Crystal record: ZrSn3GeC3 (R3m)

This crystal was built from SiC (F-43m) by replacing Si by Sn, then replacing 25% of the C by Ge in an ordered pattern, then replacing 25% of the Sn by Zr in an ordered pattern.

PBE: plane-wave DFT (VASP), gave the structure
PET-MAD-S 1.6: machine-learned potential, relaxed for itself

Computing times, on virtual CPUs of a shared server
Method | k-points | One run
PBE (VASP) | 8×8×8 | 2.8 min on 4 CPUs
PET-MAD-S 1.6 | n/a | under 1 s on 1 CPU
One run is the wall time to compute the 8-atom cell from scratch, at fixed geometry with those k-points, plus any analysis of its bands, orbitals and charges, which differs between methods.

The formation energy's elemental references include diamond-cubic C.

Method | Band gap (eV) | Formation energy (eV/atom) | Volume per atom (Å³) | Bulk modulus (GPa)
PBE | 0.81 | 0.559 | 19.16 | n/a
PET-MAD-S 1.6 | n/a | 0.557 | 18.90 | 107

In PBE the gap is indirect; the valence edge is mainly Sn p, Ge p and C p.

At 0 K, PET-MAD-S 1.6 finds no imaginary vibration in a supercell of 64 atoms. In PBE it is unstable against its elements.

The crystal is trigonal (R3m). Its primitive cell in extended XYZ format, in Å:
8
Lattice="0.0795 0.0795 -5.3526 0.0795 -5.3526 0.0795 -5.3526 0.0795 0.0795" pbc="T T T"
Ge -0.07 -0.07 -0.07
C -2.471 -5.19 -2.471
C -5.19 -2.471 -2.471
C -2.471 -2.471 -5.19
Zr -1.598 -1.598 -1.598
Sn -3.828 -1.319 -3.828
Sn -1.319 -3.828 -3.828
Sn -3.828 -3.828 -1.319

Zr has 3 C at 2.22 and 1 Ge at 2.65 Å; Sn has 3 C at 2.24 to 2.34 and 1 Ge at 2.56 Å.